Relaxed structures: W2MoS6

A uniaxial stress strained a sheet of W2MoS6 in its plane, at right angles to a shortest lattice vector. Positive strain is tensile. The atoms and the rest of the lattice relaxed, so that the only stress is the imposed one.

A sheet of W2MoS6, relaxed in PBEsol (Quantum ESPRESSO):
9
Lattice="8.1663 -1.5715 0 0 3.143 0 0 0 16.1418" pbc="T T F"
S 3.634 0 6.504
S 0.905 1.572 6.507
S 6.354 1.572 6.508
W 1.815 0 8.071
Mo 7.255 0 8.071
W 4.545 1.572 8.071
S 3.634 0 9.639
S 0.905 1.572 9.636
S 6.354 1.572 9.634

A sheet of W2MoS6, +0.8% uniaxial strain in its plane, at right angles to a shortest lattice vector, relaxed in PBEsol (Quantum ESPRESSO):
9
Lattice="8.2316 -1.5689 0 0 3.1378 0 0 0 16.1418" pbc="T T F"
S 3.662 0 6.507
S 0.912 1.569 6.511
S 6.403 1.569 6.512
W 1.832 0 8.071
Mo 7.315 0 8.071
W 4.583 1.569 8.071
S 3.662 0 9.635
S 0.912 1.569 9.632
S 6.403 1.569 9.631

A sheet of W2MoS6, +0.8% uniaxial strain in its plane, at right angles to a shortest lattice vector, relaxed in PBE (CP2K):
9
Lattice="8.3394 -1.5887 0 0 3.1774 0 0 0 16.1418" pbc="T T F"
S 3.711 0 6.507
S 0.932 1.589 6.508
S 6.477 1.589 6.504
W 1.859 0 8.071
Mo 7.408 0 8.071
W 4.643 1.589 8.071
S 3.711 0 9.636
S 0.932 1.589 9.634
S 6.477 1.589 9.639

A sheet of W2MoS6, +1.6% uniaxial strain in its plane, at right angles to a shortest lattice vector, relaxed in PBEsol (Quantum ESPRESSO):
9
Lattice="8.2969 -1.5664 0 0 3.1329 0 0 0 16.1418" pbc="T T F"
S 3.69 0 6.511
S 0.918 1.566 6.515
S 6.452 1.566 6.515
W 1.849 0 8.071
Mo 7.374 0 8.071
W 4.622 1.566 8.071
S 3.69 0 9.632
S 0.918 1.566 9.628
S 6.452 1.566 9.627

A sheet of W2MoS6, +1.6% uniaxial strain in its plane, at right angles to a shortest lattice vector, relaxed in PBE (CP2K):
9
Lattice="8.4056 -1.586 0 0 3.1719 0 0 0 16.1418" pbc="T T F"
S 3.739 0 6.51
S 0.939 1.586 6.512
S 6.527 1.586 6.507
W 1.876 0 8.071
Mo 7.467 0 8.071
W 4.682 1.586 8.071
S 3.739 0 9.632
S 0.939 1.586 9.631
S 6.527 1.586 9.635

A sheet of W2MoS6, +2.4% uniaxial strain in its plane, at right angles to a shortest lattice vector, relaxed in PBEsol (Quantum ESPRESSO):
9
Lattice="8.3622 -1.5641 0 0 3.1282 0 0 0 16.1418" pbc="T T F"
S 3.718 0 6.515
S 0.925 1.564 6.519
S 6.501 1.564 6.519
W 1.866 0 8.071
Mo 7.434 0 8.071
W 4.66 1.564 8.071
S 3.718 0 9.628
S 0.925 1.564 9.624
S 6.501 1.564 9.624

A sheet of W2MoS6, +2.4% uniaxial strain in its plane, at right angles to a shortest lattice vector, relaxed in PBE (CP2K):
9
Lattice="8.4718 -1.5833 0 0 3.1667 0 0 0 16.1418" pbc="T T F"
S 3.768 0 6.514
S 0.946 1.583 6.515
S 6.577 1.583 6.511
W 1.894 0 8.071
Mo 7.527 0 8.071
W 4.72 1.583 8.071
S 3.768 0 9.629
S 0.946 1.583 9.627
S 6.577 1.583 9.632

A sheet of W2MoS6, +2.4% uniaxial strain in its plane, at right angles to a shortest lattice vector, other dimensions held, relaxed in PBEsol (Quantum ESPRESSO):
9
Lattice="8.3622 -1.5715 0 0 3.143 0 0 0 16.1418" pbc="T T F"
S 3.719 0 6.517
S 0.926 1.571 6.521
S 6.502 1.571 6.521
W 1.865 0 8.071
Mo 7.433 0 8.071
W 4.659 1.571 8.071
S 3.719 0 9.625
S 0.926 1.571 9.622
S 6.502 1.571 9.621

A sheet of W2MoS6, +2.4% uniaxial strain in its plane, at right angles to a shortest lattice vector, other dimensions held, relaxed in PBE (CP2K):
9
Lattice="8.4718 -1.5915 0 0 3.1829 0 0 0 16.1418" pbc="T T F"
S 3.769 0 6.516
S 0.947 1.591 6.518
S 6.577 1.591 6.513
W 1.892 0 8.071
Mo 7.526 0 8.071
W 4.719 1.591 8.071
S 3.769 0 9.626
S 0.947 1.591 9.625
S 6.577 1.591 9.63
